Relaxed structures: CsRbMnF6

In CsRbMnF6, every Rb atom was replaced by Na or K. Each began in the structure of CsRbMnF6, and the atoms and the lattice relaxed within its symmetry.

CsKMnF6 (F-43m), held on the lattice of CsRbMnF6, spin-polarized, relaxed in PBEsol (VASP):
{"group": "F-43m", "cell": {"a": 8.691}, "sites": [["Cs", "4d", 0.25, 0.25, 0.75], ["F", "24f", 0, 0, 0.2092], ["K", "4c", 0.25, 0.25, 0.25], ["Mn", "4a", 0, 0, 0]]}
